Magnetic moments of Lu3ScCo2 (Fd-3m)

The starting structure is that of Sc2Pd (Fd-3m), with Pd replaced by Co, and the Sc on one of its sites replaced by Lu.

Method
VASP relaxed the atoms and the lattice in PBE, with PBE PAW potentials (Sc_sv, Co, Lu_3), a 520 eV cutoff, Gaussian smearing of 0.1 eV and 4×4×4 k-points along the computed cell's own vectors. The spins are collinear and spin–orbit coupling is left out, so no moment has an orbital part. An atom's moment is the part within a sphere round it, so the atoms' moments needn't add up to the cell's.

Computing times, on virtual CPUs of a shared Intel Xeon server
Method | k-points | Work | Runs | Total CPU time
PBE (VASP) | 4×4×4 | 1 cell of 24 atoms, relaxed | 4 | 5.8 h
A total includes any relaxation, mostly from another method's geometry, and further runs for band edges, spin states, other properties or references, whose cells and meshes can differ.

The PBE formation energy is against the pure elements, each relaxed by the same method, and has no fitted corrections. In a test on known compounds, such values lay typically 0.05 eV per atom from measured enthalpies, and over 0.18 in one case of ten. It doesn't show whether the crystal is stable against other compounds.

Structure
The crystal is cubic (Fd-3m). Its 24-atom cell in JSON:
{"lattice_angstrom": [[0.0, 6.2105, 6.2105], [6.2105, 0.0, 6.2105], [6.2105, 6.2105, 0.0]], "species": ["Sc", "Sc", "Sc", "Sc", "Co", "Co", "Co", "Co", "Co", "Co", "Co", "Co", "Lu", "Lu", "Lu", "Lu", "Lu", "Lu", "Lu", "Lu", "Lu", "Lu", "Lu", "Lu"], "fractional": [[0.125, 0.625, 0.625], [0.625, 0.125, 0.625], [0.625, 0.625, 0.125], [0.625, 0.625, 0.625], [0.7526, 0.4158, 0.4158], [0.4158, 0.7526, 0.4158], [0.4158, 0.4158, 0.7526], [0.4158, 0.4158, 0.4158], [0.4974, 0.8342, 0.8342], [0.8342, 0.4974, 0.8342], [0.8342, 0.8342, 0.4974], [0.8342, 0.8342, 0.8342], [0.8102, 0.8102, 0.1898], [0.1898, 0.1898, 0.8102], [0.8102, 0.1898, 0.8102], [0.1898, 0.8102, 0.1898], [0.1898, 0.8102, 0.8102], [0.8102, 0.1898, 0.1898], [0.4398, 0.4398, 0.0602], [0.0602, 0.0602, 0.4398], [0.4398, 0.0602, 0.4398], [0.0602, 0.4398, 0.0602], [0.0602, 0.4398, 0.4398], [0.4398, 0.0602, 0.0602]]}

Spin moments in μB, in the same order of atoms:
PBE: 0.00 0.00 0.00 0.00 0.00 0.00 0.00 0.00 0.00 0.00 0.00 0.00 0.00 0.00 0.00 0.00 0.00 0.00 0.00 0.00 0.00 0.00 0.00 0.00

Results
Net spin moment of the 24-atom cell: PBE gives 0.00 μB
Formation energy: PBE gives −0.172 eV/atom
Volume: PBE gives 19.96 Å³ per atom

In PBE the state given has no atom with a moment of 0.1 μB or more, and no gap or one of under 0.1 eV. Its spins started with sizes of 2.5 μB on Co. The crystal was first relaxed from a start with parallel spins, and two other patterns of signs were then tried at that geometry. Both ended with much the same moments as the first. An order that wasn't tried may lie lower. The relaxation kept the symmetry of the atoms and their starting spins. Any distortions of under 0.02 Å were then averaged out.